Relaxed structures from a DFT study of interstitial Au in Si2ON2 (Cmc21)

They can include metastable forms and reference structures, such as a clean host or a free molecule. Learned potentials proposed many of the starting structures, and made any amorphous part.

A periodic cell (AuN64O32Si64, charge +2, atomic moments summing to 0.8 μB), relaxed in r2SCAN:
161
Lattice="-8.8846 0 9.712 8.8846 0 9.712 -8.8846 11.0019 0" pbc="T T T"
N -2.376 2.13 0.757
N -6.378 7.549 0.759
Si -6.026 7.413 2.435
Si -10.458 10.18 2.444
Si -7.311 10.157 2.443
Si -2.84 1.941 2.458
Si -1.591 4.723 2.526
O -4.452 7.098 2.683
O -8.889 9.849 2.659
N -1.915 0.705 3.188
N 1.938 0.673 3.188
N -2.513 3.458 3.2
N -6.946 6.17 3.185
N -6.391 8.921 3.194
Si -6.014 3.57 4.85
Si -1.56 0.842 4.876
Si 1.575 0.818 4.87
Si -2.877 3.596 4.89
Si -7.312 6.327 4.856
Si -1.572 6.361 4.883
Si -11.757 9.095 4.864
Si -6.018 9.073 4.867
O 0.009 1.17 5.116
O -4.448 3.911 5.114
O -8.879 6.659 5.121
O -4.451 9.414 5.116
N -6.372 2.058 5.606
N -2.494 2.083 5.619
N 2.513 2.056 5.617
N -6.948 4.807 5.604
N -1.945 4.843 5.62
N -6.376 7.556 5.616
N -2.499 7.595 5.626
N -10.825 10.334 5.616
N -6.953 10.308 5.618
Si -6.002 1.904 7.27
Si -2.864 1.934 7.296
Si 2.868 1.913 7.294
Si -7.307 4.665 7.266
Si -1.573 4.684 7.297
Si 1.565 4.665 7.287
Si -11.764 7.444 7.279
Si -6.006 7.417 7.286
Si -2.871 7.434 7.296
Si -10.455 10.183 7.291
Si -7.318 10.162 7.292
Si -1.573 10.172 7.272
O -4.436 1.605 7.545
O -8.893 4.343 7.528
O -0.005 4.339 7.537
O -4.439 7.093 7.546
O -8.889 9.843 7.543
O 4.448 1.605 7.555
N -6.918 0.658 8.032
N -1.938 0.694 8.044
N 1.945 0.67 8.044
N -6.404 3.411 8.04
N 2.503 3.429 8.042
N -2.518 3.452 8.047
N -10.826 6.198 8.041
N -6.934 6.161 8.042
N -1.934 6.199 8.043
N 1.942 6.172 8.039
N -11.39 8.944 8.046
N -6.393 8.916 8.047
N -2.507 8.951 8.046
Si -7.239 0.765 9.698
Si -1.574 0.839 9.718
Si 1.563 0.812 9.715
Si 7.312 0.781 9.682
Si -5.995 3.547 9.696
Si -2.874 3.599 9.722
Si 2.841 3.57 9.717
Si -7.321 6.347 9.696
Si -1.566 6.34 9.716
Si 1.569 6.321 9.712
Si -10.447 6.402 9.693
Si -14.894 9.047 9.713
Si -11.764 9.099 9.715
Si -6.016 9.065 9.716
Si -2.883 9.075 9.716
O -8.851 1.133 9.943
O -0.002 1.157 9.972
O -4.463 3.947 9.984
O 4.433 3.905 10
O -8.881 6.689 9.964
O 0.004 6.659 9.967
O -13.333 9.407 9.966
O -4.449 9.404 9.97
Au -9.032 3.401 10.074
N -6.386 2.051 10.472
N -2.516 2.08 10.463
N 2.499 2.055 10.46
N -7.092 4.733 10.453
N -10.747 4.81 10.472
N -1.946 4.834 10.472
N 1.932 4.81 10.47
N -6.363 7.528 10.471
N -11.401 7.572 10.478
N -2.49 7.582 10.472
N -15.821 10.287 10.477
N -10.832 10.328 10.471
N -6.954 10.297 10.465
N -1.96 10.334 10.476
Si -2.866 1.935 12.14
Si 2.879 1.913 12.128
Si -1.567 4.681 12.143
Si 1.568 4.66 12.145
Si -2.857 7.435 12.146
Si -10.455 10.19 12.144
Si -7.313 10.166 12.142
Si -6.009 1.905 12.162
Si -7.308 4.677 12.217
Si -5.99 7.427 12.152
Si -11.779 7.462 12.158
O 4.475 1.599 12.3
O -4.44 1.597 12.387
O -0.001 4.333 12.395
O -4.425 7.097 12.393
O -8.886 9.853 12.398
O -8.896 4.423 12.519
N -1.933 0.702 12.894
N 1.968 0.672 12.895
N -6.387 3.42 12.905
N -2.51 3.448 12.892
N 2.513 3.42 12.889
N -10.852 6.227 12.917
N -6.913 6.183 12.902
N -1.922 6.2 12.891
N -6.381 8.928 12.895
N -11.4 8.963 12.901
N -2.506 8.952 12.901
Si -1.561 0.845 14.565
Si 1.578 0.821 14.564
Si -6.01 3.572 14.59
Si -2.874 3.595 14.56
Si -7.305 6.333 14.581
Si -1.564 6.351 14.562
Si -11.765 9.1 14.577
Si -6.009 9.074 14.57
O 0.01 1.162 14.815
O -4.443 3.913 14.822
O -8.878 6.669 14.804
O -4.443 9.417 14.821
N -2.493 2.087 15.321
N -6.95 4.813 15.323
N -1.949 4.839 15.314
N -6.371 7.562 15.327
N -2.496 7.583 15.324
N -10.829 10.339 15.32
N -6.948 10.309 15.317
Si -2.877 1.929 16.98
Si -1.583 4.701 16.972
Si -6.012 7.411 17.001
Si -7.311 10.15 16.986
O -4.439 7.089 17.252
O -8.888 9.861 17.252
N -1.935 0.697 17.741
N -2.513 3.457 17.741
N -6.388 8.919 17.754
Si -2.917 3.602 19.391

A periodic cell (AuN32O16Si32, charge +2, net moment 1 μB), relaxed in HSE06:
81
Lattice="8.8846 -5.5009 0 -8.8846 -5.5009 0 0 -5.5009 -9.712" pbc="T T T"
O 0.009 -15.369 -9.497
O 0.002 -9.793 -9.474
Au -0.022 -13.043 -9.395
O -4.419 -12.581 -9.446
O 4.42 -12.572 -9.449
N -2.41 -14.407 -8.963
N 2.436 -14.42 -8.963
N -6.928 -11.709 -8.959
N -1.797 -11.733 -8.976
N 1.788 -11.746 -8.979
N 6.932 -11.701 -8.96
N -2.535 -8.955 -8.969
N 2.537 -8.963 -8.971
Si -6.039 -9.086 -7.274
Si -2.901 -9.062 -7.285
Si 2.907 -9.068 -7.289
Si 6.05 -9.081 -7.273
Si -1.565 -6.339 -7.282
Si 1.571 -6.345 -7.281
Si -1.576 -11.803 -7.201
Si 1.58 -11.81 -7.204
O -4.47 -9.407 -7.082
O 4.48 -9.408 -7.096
O 0.002 -6.684 -7.06
O 0.001 -12.078 -6.912
N -2.497 -13.065 -6.531
N 2.499 -13.071 -6.531
N -6.971 -10.32 -6.543
N -1.982 -10.299 -6.529
N 1.991 -10.306 -6.531
N 6.981 -10.314 -6.542
N -2.52 -7.56 -6.54
N 2.526 -7.567 -6.54
Si -1.57 -10.156 -4.855
Si 1.577 -10.162 -4.857
Si -2.879 -7.414 -4.864
Si 2.883 -7.418 -4.864
Si -1.56 -4.661 -4.861
Si 1.568 -4.666 -4.862
Si -6.008 -7.42 -4.848
Si 6.012 -7.416 -4.847
O 0.004 -9.832 -4.648
O -4.444 -7.089 -4.609
O 4.448 -7.09 -4.608
O 0.005 -4.345 -4.591
N -1.933 -11.676 -4.114
N 1.936 -11.682 -4.113
N -6.379 -8.934 -4.109
N -2.497 -8.92 -4.106
N 2.504 -8.926 -4.109
N 6.387 -8.929 -4.108
N -1.951 -6.171 -4.119
N 1.953 -6.177 -4.118
Si -1.579 -6.319 -2.463
Si 1.582 -6.325 -2.462
Si -2.87 -9.091 -2.447
Si 2.875 -9.093 -2.449
Si -7.314 -6.35 -2.445
Si 7.319 -6.346 -2.446
Si -2.879 -3.577 -2.442
Si 2.884 -3.582 -2.443
O 0.002 -12.159 -2.174
O -4.434 -9.399 -2.166
O 4.44 -9.395 -2.168
O 0 -6.657 -2.207
N -1.948 -10.334 -1.687
N 1.959 -10.339 -1.688
N -6.377 -7.581 -1.675
N -2.476 -7.575 -1.682
N 2.476 -7.582 -1.679
N 6.381 -7.574 -1.675
N -1.949 -4.824 -1.68
N 1.953 -4.83 -1.681
Si -2.885 -7.433 -0.033
Si 2.885 -7.44 -0.03
Si -7.276 -4.733 -0.029
Si 7.293 -4.73 -0.03
Si -1.557 -4.618 -0.033
Si 1.559 -4.629 -0.033
Si -2.888 -1.929 -0.011
Si 2.888 -1.937 -0.01

A periodic cell (AuN32O16Si32, charge +1), relaxed in HSE06:
81
Lattice="8.8846 -5.5009 0 -8.8846 -5.5009 0 0 -5.5009 -9.712" pbc="T T T"
Au 0.001 -13.024 -9.591
O 0.003 -15.346 -9.478
O -4.447 -12.575 -9.462
O 4.452 -12.576 -9.462
O 0.003 -9.825 -9.462
N -2.512 -14.447 -8.967
N 2.517 -14.447 -8.966
N -6.948 -11.699 -8.958
N -1.894 -11.71 -8.961
N 1.899 -11.71 -8.962
N 6.953 -11.7 -8.96
N -2.515 -8.946 -8.961
N 2.52 -8.945 -8.961
Si -6.012 -9.084 -7.281
Si -2.88 -9.074 -7.283
Si 2.885 -9.074 -7.283
Si 6.017 -9.085 -7.282
Si -1.566 -6.335 -7.282
Si 1.57 -6.335 -7.281
Si -1.576 -11.817 -7.24
Si 1.58 -11.817 -7.241
O 0.002 -12.102 -6.952
O -4.446 -9.405 -7.037
O 4.451 -9.406 -7.037
O 0.002 -6.663 -7.039
N -2.494 -13.075 -6.532
N 2.498 -13.073 -6.532
N -6.949 -10.317 -6.542
N -1.959 -10.31 -6.525
N 1.964 -10.31 -6.526
N 6.954 -10.318 -6.541
N -2.505 -7.568 -6.535
N 2.51 -7.567 -6.536
Si -1.568 -10.163 -4.854
Si 1.574 -10.163 -4.854
Si -6.016 -7.421 -4.853
Si -2.881 -7.42 -4.865
Si 2.886 -7.42 -4.866
Si 6.022 -7.421 -4.853
Si -1.568 -4.669 -4.866
Si 1.573 -4.668 -4.867
O 0.003 -9.837 -4.621
O -4.448 -7.1 -4.613
O 4.454 -7.102 -4.613
O 0.003 -4.361 -4.613
N -1.938 -11.678 -4.106
N 1.943 -11.677 -4.106
N -6.394 -8.929 -4.104
N -2.498 -8.925 -4.105
N 2.502 -8.924 -4.104
N 6.399 -8.929 -4.104
N -1.966 -6.171 -4.116
N 1.972 -6.171 -4.116
Si -1.589 -6.326 -2.458
Si 1.594 -6.324 -2.459
Si -2.879 -9.085 -2.442
Si 2.884 -9.085 -2.441
Si -7.313 -6.334 -2.436
Si 7.317 -6.334 -2.436
Si -2.863 -3.58 -2.437
Si 2.868 -3.579 -2.436
O 0.002 -6.667 -2.267
O 0.002 -12.146 -2.179
O -4.447 -9.404 -2.182
O 4.452 -9.405 -2.183
N -1.951 -10.324 -1.679
N 1.955 -10.324 -1.68
N -6.391 -7.576 -1.675
N -2.501 -7.571 -1.68
N 2.506 -7.569 -1.68
N 6.395 -7.576 -1.675
N -1.936 -4.827 -1.674
N 1.941 -4.826 -1.675
Si -2.897 -7.436 -0.011
Si 2.902 -7.436 -0.012
Si -7.279 -4.701 -0.011
Si -1.566 -4.652 -0.009
Si 1.572 -4.651 -0.009
Si 7.284 -4.702 -0.011
Si -2.865 -1.929 -0.006
Si 2.869 -1.928 -0.006

A periodic cell (AuN32O16Si32, net moment 1 μB), relaxed in HSE06:
81
Lattice="8.8846 -5.5009 0 -8.8846 -5.5009 0 0 -5.5009 -9.712" pbc="T T T"
Si -7.289 -10.201 -9.707
Si -1.569 -10.166 -9.705
Si 1.574 -10.167 -9.705
Si 7.294 -10.2 -9.705
O -4.425 -12.628 -9.483
O 4.43 -12.628 -9.483
O 0.003 -15.599 -9.379
O 0.003 -9.847 -9.433
N -2.511 -14.448 -8.956
N 2.515 -14.449 -8.957
N -2.499 -8.932 -8.954
N 2.504 -8.932 -8.955
N -6.878 -11.689 -8.946
N 6.883 -11.689 -8.948
N -2.021 -11.641 -8.913
N 2.025 -11.641 -8.912
Si -1.581 -11.804 -7.255
Si 1.586 -11.805 -7.254
Si -6.019 -9.078 -7.279
Si -2.878 -9.072 -7.281
Si 2.882 -9.071 -7.282
Si 6.024 -9.078 -7.278
Si -1.575 -6.335 -7.292
Si 1.579 -6.336 -7.291
O 0.002 -6.666 -7.072
O 0.002 -12.062 -6.992
O -4.448 -9.386 -7.03
O 4.452 -9.386 -7.03
N -2.465 -13.077 -6.52
N 2.47 -13.077 -6.519
N -6.946 -10.321 -6.542
N -1.966 -10.306 -6.507
N 1.971 -10.306 -6.508
N 6.951 -10.321 -6.54
N -2.501 -7.567 -6.527
N 2.506 -7.568 -6.525
Si -2.899 -7.419 -4.864
Si 2.904 -7.418 -4.863
Si 6.047 -7.42 -4.85
Si -1.576 -4.675 -4.868
Si 1.581 -4.676 -4.869
Si -1.57 -10.152 -4.844
Si 1.575 -10.153 -4.845
Si -6.042 -7.42 -4.849
O 0.003 -9.823 -4.613
O -4.47 -7.118 -4.624
O 4.476 -7.117 -4.625
O 0.003 -4.402 -4.622
N -1.931 -11.668 -4.095
N 1.936 -11.669 -4.094
N -6.42 -8.92 -4.095
N -2.503 -8.918 -4.093
N 2.508 -8.919 -4.095
N 6.425 -8.92 -4.094
N -2.029 -6.151 -4.114
N 2.034 -6.15 -4.113
O 0.002 -6.642 -2.493
Si -1.589 -6.321 -2.468
Si 1.594 -6.322 -2.467
Si -2.884 -9.077 -2.428
Si 2.889 -9.077 -2.429
Si -7.312 -6.327 -2.423
Si 7.317 -6.326 -2.424
Si -2.85 -3.58 -2.43
Si 2.855 -3.58 -2.431
O 0.002 -12.146 -2.172
O -4.457 -9.414 -2.191
O 4.461 -9.412 -2.191
N -1.948 -10.317 -1.669
N 1.954 -10.317 -1.67
N -6.39 -7.573 -1.669
N 6.395 -7.572 -1.67
N -2.531 -7.549 -1.7
N 2.535 -7.549 -1.699
N -1.918 -4.821 -1.669
N 1.923 -4.821 -1.67
Au 0.002 -7.579 -0.061
Si -2.855 -7.43 -0.009
Si 2.86 -7.429 -0.009
Si -2.886 -1.932 -0.001
Si 2.891 -1.932 -0.001

A periodic cell (AuN32O16Si32, charge -1), relaxed in HSE06:
81
Lattice="8.8846 -5.5009 0 -8.8846 -5.5009 0 0 -5.5009 -9.712" pbc="T T T"
Si -1.59 -10.179 -9.707
Si 1.581 -10.178 -9.707
O -0.005 -15.564 -9.62
O -4.441 -12.636 -9.519
O 4.433 -12.637 -9.519
O -0.004 -9.889 -9.48
N -2.495 -14.449 -8.992
N 2.485 -14.449 -8.993
N -6.893 -11.692 -8.957
N 6.884 -11.692 -8.957
N -2.489 -8.919 -8.964
N 2.48 -8.919 -8.964
N -2.032 -11.628 -8.93
N 2.024 -11.628 -8.93
Au -0.004 -13.55 -8.284
Si -6.049 -9.063 -7.294
Si -2.894 -9.103 -7.296
Si 2.884 -9.102 -7.296
Si 6.04 -9.064 -7.294
Si -1.591 -6.344 -7.295
Si 1.581 -6.343 -7.295
Si -1.431 -11.895 -7.247
Si 1.422 -11.894 -7.247
O -4.478 -9.384 -7.099
O 4.468 -9.383 -7.096
O -0.005 -6.653 -7.097
N -2.515 -13.068 -6.52
N 2.506 -13.068 -6.52
N -6.939 -10.335 -6.538
N -2.021 -10.337 -6.542
N 2.011 -10.338 -6.542
N 6.929 -10.335 -6.537
N -2.509 -7.581 -6.537
N 2.499 -7.58 -6.537
O -0.005 -11.658 -6.374
Si -1.547 -10.177 -4.906
Si 1.538 -10.177 -4.906
Si -6.015 -7.414 -4.866
Si -2.874 -7.436 -4.865
Si 2.865 -7.435 -4.865
Si 6.006 -7.414 -4.866
Si -1.579 -4.674 -4.869
Si 1.57 -4.673 -4.869
O -0.004 -9.748 -4.559
O -4.441 -7.108 -4.593
O 4.432 -7.108 -4.593
O -0.004 -4.362 -4.626
N -1.955 -11.674 -4.115
N 1.947 -11.674 -4.115
N -6.403 -8.929 -4.109
N -2.497 -8.94 -4.118
N 2.488 -8.939 -4.118
N 6.394 -8.93 -4.109
N -1.955 -6.181 -4.112
N 1.946 -6.181 -4.112
Si -2.883 -9.074 -2.457
Si 2.873 -9.073 -2.457
Si -7.313 -6.328 -2.46
Si 7.304 -6.329 -2.46
Si -1.577 -6.326 -2.441
Si 1.568 -6.326 -2.441
Si -2.863 -3.579 -2.442
Si 2.853 -3.578 -2.442
O -0.005 -12.123 -2.207
O -4.457 -9.378 -2.203
O 4.447 -9.377 -2.203
O -0.005 -6.641 -2.207
N -2.002 -10.34 -1.699
N 1.992 -10.34 -1.7
N -6.416 -7.577 -1.686
N -2.483 -7.576 -1.683
N 2.474 -7.575 -1.683
N 6.407 -7.578 -1.686
N -1.953 -4.822 -1.68
N 1.943 -4.822 -1.68
Si -2.859 -7.405 -0.007
Si 2.85 -7.404 -0.007
Si -7.269 -4.724 -0.044
Si 7.26 -4.725 -0.044
Si -2.882 -1.94 -0.02
Si 2.873 -1.94 -0.02

A periodic cell (AuN32O16Si32, charge -2, net moment 1 μB), relaxed in HSE06:
81
Lattice="8.8846 -5.5009 0 -8.8846 -5.5009 0 0 -5.5009 -9.712" pbc="T T T"
Si -2.86 -12.917 -9.709
Si 2.833 -12.917 -9.708
Si -1.587 -10.222 -9.704
Si 1.56 -10.223 -9.705
O -0.013 -9.833 -9.562
O -4.455 -12.652 -9.52
O 4.428 -12.651 -9.52
N -2.538 -14.479 -8.994
N 2.51 -14.479 -8.995
N -6.916 -11.716 -8.954
N 6.888 -11.716 -8.955
N -2.502 -8.958 -8.961
N 2.474 -8.958 -8.963
N -1.995 -11.677 -8.938
N 1.967 -11.677 -8.937
Au -0.014 -13.73 -8.117
Si -2.872 -9.132 -7.286
Si 2.844 -9.132 -7.287
Si -6.046 -9.049 -7.286
Si 6.018 -9.049 -7.286
Si -1.605 -6.345 -7.289
Si 1.577 -6.346 -7.288
Si -1.257 -11.889 -7.209
Si 1.23 -11.89 -7.209
O -4.465 -9.384 -7.065
O 4.437 -9.382 -7.066
O -0.014 -6.624 -7.08
N -2.51 -13.047 -6.541
N 2.483 -13.047 -6.54
N -6.906 -10.352 -6.528
N 6.878 -10.352 -6.526
N -1.928 -10.328 -6.546
N 1.902 -10.33 -6.546
N -2.5 -7.598 -6.539
N 2.471 -7.6 -6.537
O -0.014 -11.891 -5.961
Si -1.527 -10.217 -4.891
Si 1.499 -10.219 -4.892
Si -2.879 -7.464 -4.87
Si 2.851 -7.464 -4.869
Si -6.034 -7.426 -4.889
Si 6.006 -7.425 -4.89
Si -1.596 -4.693 -4.869
Si 1.569 -4.694 -4.87
O -4.449 -7.153 -4.614
O 4.422 -7.154 -4.615
O -0.013 -4.415 -4.641
O -0.013 -9.752 -4.469
N -2.023 -11.676 -4.087
N 1.995 -11.677 -4.086
N -2.5 -8.965 -4.124
N 2.473 -8.966 -4.125
N -6.427 -8.937 -4.11
N 6.399 -8.936 -4.109
N -1.974 -6.202 -4.11
N 1.946 -6.202 -4.108
Si -2.897 -9.096 -2.466
Si 2.869 -9.096 -2.467
Si -7.311 -6.346 -2.454
Si 7.283 -6.346 -2.454
Si -1.593 -6.353 -2.438
Si 1.565 -6.354 -2.437
Si -2.859 -3.599 -2.444
Si 2.831 -3.599 -2.445
O -0.014 -12.118 -2.234
O -4.475 -9.387 -2.223
O 4.447 -9.386 -2.224
O -0.014 -6.665 -2.221
N -2.042 -10.368 -1.69
N 2.015 -10.368 -1.691
N -6.44 -7.608 -1.672
N -2.498 -7.605 -1.684
N 2.471 -7.606 -1.682
N 6.412 -7.607 -1.673
N -1.97 -4.851 -1.682
N 1.942 -4.851 -1.683
O -0.013 -10.088 -0.003
Si -7.272 -4.738 -0.042
Si 7.245 -4.737 -0.041
Si -2.886 -1.971 -0.009
Si 2.859 -1.97 -0.008

A periodic cell (AuN32O16Si32, charge -3), relaxed in HSE06:
81
Lattice="8.8846 -5.5009 0 -8.8846 -5.5009 0 0 -5.5009 -9.712" pbc="T T T"
Si -7.314 -10.224 -9.704
Si 7.286 -10.221 -9.704
Si -2.873 -7.492 -9.695
Si 2.843 -7.494 -9.695
O -0.014 -15.447 -9.493
O -4.459 -12.691 -9.499
O 4.429 -12.692 -9.498
N -2.485 -14.463 -8.964
N 2.458 -14.466 -8.964
N -1.945 -11.727 -8.972
N 1.914 -11.73 -8.972
N -6.935 -11.729 -8.946
N 6.904 -11.726 -8.946
N -2.454 -8.983 -8.933
N 2.427 -8.986 -8.934
O -0.015 -10.905 -7.516
Si -1.385 -11.842 -7.289
Si 1.353 -11.845 -7.289
Si -2.879 -9.155 -7.265
Si 2.85 -9.157 -7.265
Si -6.037 -9.09 -7.276
Si 6.009 -9.088 -7.276
Si -1.61 -6.345 -7.258
Si 1.58 -6.347 -7.258
O -4.463 -9.424 -7.137
O 4.434 -9.424 -7.138
O -0.015 -6.632 -7.053
N -2.65 -13.031 -6.578
N 2.621 -13.034 -6.578
N -6.886 -10.378 -6.508
N 6.856 -10.376 -6.508
N -2.49 -7.632 -6.525
N 2.459 -7.635 -6.525
N -2.139 -10.431 -6.439
N 2.111 -10.434 -6.44
Au -0.014 -13.721 -6.229
Si -1.614 -10.222 -4.856
Si 1.586 -10.225 -4.856
Si -5.993 -7.448 -4.889
Si -2.838 -7.416 -4.851
Si 2.809 -7.418 -4.851
Si 5.964 -7.445 -4.889
Si -1.336 -4.544 -4.837
Si 1.307 -4.547 -4.837
O -0.014 -9.96 -4.66
O -4.419 -7.152 -4.576
O 4.39 -7.15 -4.578
N -2.012 -11.711 -4.071
N 1.982 -11.713 -4.072
N -6.405 -8.94 -4.111
N -2.447 -8.93 -4.08
N 2.421 -8.933 -4.081
N 6.376 -8.937 -4.111
N -1.916 -6.171 -4.149
N 1.884 -6.176 -4.149
O -0.014 -4.622 -3.765
Si -1.557 -6.328 -2.479
Si 1.527 -6.331 -2.478
Si -2.895 -3.615 -2.46
Si 2.866 -3.617 -2.46
Si -2.855 -9.085 -2.43
Si 2.827 -9.087 -2.43
Si -7.313 -6.375 -2.424
Si 7.283 -6.373 -2.424
O -0.015 -12.157 -2.201
O -4.433 -9.391 -2.218
O 4.404 -9.392 -2.217
O -0.015 -6.729 -2.107
N -1.977 -10.364 -1.663
N 1.949 -10.366 -1.663
N -6.423 -7.628 -1.653
N -2.485 -7.588 -1.685
N 2.455 -7.591 -1.684
N 6.392 -7.626 -1.654
N -2.068 -4.887 -1.675
N 2.04 -4.89 -1.676
O -0.014 -4.306 -0.117
Si 2.831 -7.452 -0.007
Si -2.861 -7.45 -0.007
Si -1.572 -4.73 -0.032
Si 1.544 -4.732 -0.033

A periodic cell (AuN32O16Si32, charge -4, net moment 1 μB), relaxed in HSE06:
81
Lattice="8.8846 -5.5009 0 -8.8846 -5.5009 0 0 -5.5009 -9.712" pbc="T T T"
Si -2.903 -12.922 -9.684
Si -1.586 -10.24 -9.669
Si -2.829 -7.432 -9.691
Si 7.451 -10.095 -9.581
O -0.008 -9.818 -9.572
O 4.464 -12.587 -9.533
O -4.506 -12.534 -9.537
N 2.587 -14.481 -9.032
N -7.039 -11.694 -8.993
N 1.918 -11.721 -9.031
N -2.514 -8.961 -8.955
N 2.471 -8.954 -8.989
N 6.183 -8.97 -8.984
N -1.92 -11.734 -8.935
N 6.991 -11.707 -8.941
Au -0.077 -14.252 -7.815
Si 1.153 -11.931 -7.396
Si -2.867 -9.1 -7.27
Si 2.788 -9.137 -7.297
Si -6.059 -9.038 -7.314
Si 5.965 -9.031 -7.271
Si -1.597 -6.292 -7.266
Si 1.523 -6.313 -7.305
Si -1.183 -11.861 -7.159
O -4.472 -9.309 -7.05
O 4.371 -9.352 -7.02
O -0.028 -6.615 -6.929
N 2.413 -13.036 -6.571
N 1.842 -10.36 -6.583
N -1.949 -10.311 -6.571
N 2.418 -7.596 -6.573
N -2.49 -13.047 -6.523
N -6.83 -10.378 -6.517
N 6.723 -10.378 -6.453
N -2.48 -7.582 -6.532
O -0.381 -11.772 -5.611
Si -1.366 -10.413 -4.945
Si 1.52 -10.222 -4.91
Si 2.854 -7.481 -4.913
Si -6.035 -7.434 -4.929
Si 6.031 -7.415 -4.859
Si 1.568 -4.717 -4.886
Si -2.84 -7.534 -4.848
Si -1.632 -4.719 -4.848
O -4.441 -7.225 -4.659
O 4.419 -7.192 -4.683
O -0.023 -4.481 -4.68
O 0.05 -9.695 -4.429
N 2.53 -8.986 -4.156
N 2.022 -11.682 -4.116
N -2.412 -9.004 -4.103
N -6.463 -8.936 -4.133
N 6.461 -8.919 -4.07
N -2.003 -6.216 -4.072
N 1.962 -6.222 -4.123
N -2.191 -11.628 -3.96
Si 2.937 -9.118 -2.496
Si 1.575 -6.378 -2.457
Si -7.296 -6.325 -2.476
Si 2.834 -3.593 -2.473
Si -2.856 -9.137 -2.449
Si -1.598 -6.38 -2.413
Si 7.255 -6.267 -2.375
Si -2.781 -3.575 -2.409
O -0.01 -12.044 -2.306
O -4.478 -9.354 -2.279
O 4.519 -9.332 -2.239
O -0.002 -6.674 -2.227
N 2.197 -10.426 -1.699
N -6.487 -7.628 -1.684
N -2.511 -7.609 -1.658
N 2.506 -7.62 -1.719
N -1.952 -4.869 -1.653
N 1.954 -4.864 -1.715
N 6.498 -7.616 -1.616
N -2.107 -10.367 -1.543
O 0.066 -9.842 -0.608
Si -7.312 -4.662 -0.097
Si 2.884 -7.434 -0.037
Si 1.557 -4.714 -0.035
Si 2.817 -1.931 -0.024

A periodic cell (AuN32O16Si32, charge +3), relaxed in HSE06:
81
Lattice="8.8846 -5.5009 0 -8.8846 -5.5009 0 0 -5.5009 -9.712" pbc="T T T"
O 0.072 -15.273 -9.471
O -0.014 -9.776 -9.459
O -4.477 -12.67 -9.396
O 4.355 -12.514 -9.444
Au -0.342 -13.201 -9.171
N 2.532 -14.493 -8.952
N -2.17 -14.237 -8.972
N 1.608 -11.888 -9.004
N -6.957 -11.756 -8.961
N -1.809 -11.693 -8.954
N 6.898 -11.621 -8.954
N 2.503 -9.042 -8.975
N -2.557 -8.892 -8.959
O 4.546 -9.384 -7.27
Si -6.02 -9.125 -7.259
Si 2.928 -9.112 -7.309
Si -2.909 -8.993 -7.266
Si 1.571 -6.381 -7.272
Si -1.564 -6.288 -7.268
Si 1.56 -11.856 -7.198
Si 6.102 -9.007 -7.238
Si -1.598 -11.716 -7.138
O -0.011 -6.683 -7.079
O -4.45 -9.395 -7.018
O -0.03 -12.043 -6.874
N 2.461 -13.12 -6.521
N -2.521 -12.991 -6.51
N -6.947 -10.367 -6.532
N 2.055 -10.369 -6.534
N -1.971 -10.212 -6.509
N 7.026 -10.242 -6.538
N 2.521 -7.621 -6.547
N -2.544 -7.483 -6.537
Si 1.595 -10.199 -4.862
Si 2.865 -7.452 -4.863
Si -2.895 -7.355 -4.856
Si 1.574 -4.704 -4.853
Si -1.554 -10.093 -4.833
Si -6.02 -7.458 -4.84
Si 5.988 -7.36 -4.818
Si -1.54 -4.605 -4.84
O 0.03 -9.822 -4.665
O -4.465 -7.075 -4.607
O 4.419 -7.074 -4.597
O 0.024 -4.319 -4.574
N 1.908 -11.726 -4.113
N -1.959 -11.612 -4.102
N -6.353 -8.984 -4.104
N 2.529 -8.971 -4.116
N -2.476 -8.854 -4.094
N 6.401 -8.87 -4.097
N 1.903 -6.233 -4.117
N -1.967 -6.11 -4.114
Si 2.875 -9.124 -2.452
Si -2.89 -9.039 -2.452
Si 1.546 -6.378 -2.455
Si -1.591 -6.27 -2.462
Si -7.331 -6.381 -2.444
Si 7.306 -6.307 -2.443
Si 2.877 -3.633 -2.433
Si -2.892 -3.53 -2.437
O 4.444 -9.389 -2.16
O -0.023 -12.14 -2.149
O -4.431 -9.412 -2.143
O -0.04 -6.659 -2.148
N 1.984 -10.386 -1.684
N -1.926 -10.266 -1.691
N -6.417 -7.632 -1.676
N 2.434 -7.637 -1.676
N -2.552 -7.498 -1.698
N 6.344 -7.516 -1.667
N 1.953 -4.89 -1.671
N -1.958 -4.775 -1.668
Si -2.959 -7.332 -0.077
Si 7.358 -4.722 -0.065
Si 2.839 -7.499 -0.03
Si -7.19 -4.757 -0.022
Si 1.513 -4.702 -0.037
Si -1.565 -4.535 -0.037
Si 2.818 -2.012 -0.014
Si -2.95 -1.867 -0.009
